MgCdSn2SbAs3 (Cm)

MgCdSn2SbAs3 was modelled from BeCdSn2As4 (I-42m) by replacing 25% of the As by Sb in an ordered pattern, then replacing Be by Mg.

Method
The geometry is from r2SCAN (our DFT code, 500 eV cutoff) under symmetry constraints. Values from PBEsol (our DFT code) and the machine-learned potential PET-OMat-S follow a separate relaxation.

Computing times, on virtual CPUs of a shared AMD EPYC server
Method | k-points | One run
r2SCAN (our DFT code) | 8×8×8 | 4.6 min on 2 CPUs
r2SCAN (VASP) | 8×8×8 | not given
PBEsol (our DFT code) | 8×8×8 | 4.5 min on 1 CPU
r2SCAN+rVV10 (our DFT code) | 8×8×8 | 2.4 min on 2 CPUs
MS1 (VASP) | 8×8×8 | not given
HSE06 (our DFT code) | 8×8×8 | 1.9 min on 16 CPUs
HSEsol (our DFT code) | 5×5×5 | 67 s on 6 CPUs
PET-OMat-S | n/a | under 1 s on 1 CPU
One run is the wall time to compute the 8-atom cell from scratch, at fixed geometry with those k-points, plus any analysis of its bands, orbitals and charges, which differs between methods.

The density of states is a broadened average over interpolated bands, and can be 20% or more from the value at the Fermi level itself.

Structure
The crystal is monoclinic, Cm (No. 8), with a = 8.626 Å, b = 8.727 Å, c = 7.607 Å, β = 124.5°. Its sites are Mg 2a (0.990, 0, 0.015); Sb 2a (0.127, 0, 0.762); As 4b (0.122, 0.248, 0.244), 2a (0.627, 0, 0.744); Cd 2a (0.519, 0, 0.007); Sn 4b (0.497, 0.241, 0.493).

Properties
Formation energy (eV/atom): r2SCAN gives −0.241, PBEsol gives −0.118, PET-OMat-S gives −0.157
Volume per atom (Å³): r2SCAN gives 29.50, PBEsol gives 29.16, PET-OMat-S gives 30.65
Bulk modulus (GPa): PET-OMat-S gives 42
Density of states at E_F (states/eV per atom): r2SCAN gives 0.05, PBEsol gives 0.08

It has no band gap in r2SCAN, and the states at the Fermi level are mainly As p and Sb p.

Stability
At 0 K, PET-OMat-S finds no imaginary vibration in a supercell of 64 atoms.